Crystal record: Ca8Sn3GeP8 (P1)

This crystal was modelled from Ba2GeP2 (P21/c) by replacing 75% of the Ge by Sn in an ordered pattern, then replacing Ba by Ca.

How was it computed?
Structure relaxed by PBEsol in the program GPAW. Also run on that structure: the hybrid HSE06 (VASP).

Computing times, on virtual CPUs of a shared Intel Xeon server
Method | k-points | One run
PBEsol (GPAW) | 3×3×3 | 6.8 min on 8 CPUs
r2SCAN (VASP) | 3×3×3 | not given
r2SCANh (VASP) | 2×1×2 | not given
HSE06 (VASP) | 2×1×2 | not given
One run is the wall time to compute the 20-atom cell from scratch, at fixed geometry with those k-points, plus any analysis of its bands, orbitals and charges, which differs between methods.

An atom moved by 1.4 Å as the cell relaxed, so its bonds may not be those that it was built with. The cell's proportions changed by 30% as it relaxed. The formation energy's elemental references include orthorhombic P.

Where are the atoms?
Triclinic, P1 (No. 1), with a = 6.948 Å, b = 8.230 Å, c = 9.295 Å, α = 96.2°, β = 109.5°, γ = 91.2°
P (0.332, 0.358, 0.805), (0.662, 0.640, 0.189), (0.190, 0.947, 0.262), (0.801, 0.067, 0.742), (0.335, 0.850, 0.821), (0.687, 0.155, 0.195), (0.170, 0.388, 0.188), (0.828, 0.602, 0.816)
Sn (0.954, 0.801, 0.667), (0.562, 0.418, 0.331), (0.437, 0.587, 0.671)
Ge (0.050, 0.201, 0.330)
Ca (0.761, 0.881, 0.003), (0.249, 0.122, 0.001), (0.744, 0.371, 0.994), (0.253, 0.619, 0.002), (0.923, 0.338, 0.627), (0.075, 0.659, 0.363), (0.626, 0.920, 0.374), (0.361, 0.078, 0.617)

What is known of its stability?
At 0 K, the machine-learned potential PET-OMat-S finds no imaginary vibration in a supercell of 80 atoms.

What does the calculation predict?
Property | PBEsol | HSE06
Band gap (eV) | 0.46 | 1.03
Formation energy (eV/atom) | −0.842 | n/a
Volume per atom (Å³) | 24.86 | n/a

In PBEsol the gap is indirect; the valence edge is mainly P p. AK13 in the program VASP disagrees on the band gap, giving 1.55 eV.